Crystal record: MgSnSeTe (Ima2)

This crystal was modelled from CdSnSeTe (Ima2; itself made from InTe by substitution) by replacing Cd by Mg.

Structure relaxed by r2SCAN in the program VASP. Also run on that structure: the hybrid HSE06@PBE (GPAW). Relaxed separately: PBE (VASP).

Computing times, on virtual CPUs of a shared server
Method | k-points | One run
r2SCAN (VASP) | 5×5×5 | not given
r2SCAN (GPAW) | 5×5×5 | 6.5 min on 6 CPUs
PBE (VASP) | 5×5×5 | not given
revTPSS (VASP) | 5×5×5 | not given
HSE06@PBE (GPAW) | 3×3×3 | 4.5 min on 2 CPUs
One run is the wall time to compute the 8-atom cell from scratch, at fixed geometry with those k-points, plus any analysis of its bands, orbitals and charges, which differs between methods.

A machine-learned potential finds that this structure, once disturbed, distorts and gains at least 72 meV per atom. Spin-orbit coupling is left out of the properties listed below, though the crystal holds Te.

{"space_group": "Ima2 (No. 46)", "abc_angstrom": [7.032, 7.756, 8.398], "angles": [90, 90, 90], "sites": [["Se", "4b", 0.25, 0.3087, 0.3904], ["Mg", "4a", 0, 0, 0.7541], ["Sn", "4a", 0, 0, 0.3117], ["Te", "4b", 0.25, 0.6935, 0.0438]]}

Mg has 2 Se at 2.57 and 2 Te at 2.91 Å; Sn has 2 Se at 3.04 and 2 Te at 3.02 Å.

Property | r2SCAN | HSE06@PBE | PBE
Band gap (eV) | 0.53 | 0.63 | 0.17
Formation energy (eV/atom) | −0.637 | n/a | −0.564
Volume per atom (Å³) | 28.63 | n/a | 28.37
Harmonic-mean electron mass (m_e) | 0.274 | n/a | n/a
Harmonic-mean hole mass (m_e) | 0.27 | n/a | n/a

In r2SCAN the gap is direct; the valence edge is mainly Te p, Se p and Sn s; the conduction edge is mainly Sn p and Te p. Local-orbital LDA in the program CP2K disagrees on the volume per atom, giving 25.86 Å³.

At 0 K, the machine-learned potential SevenNet-0 finds it unstable, with imaginary vibration at the zone centre (down to 50i cm⁻¹).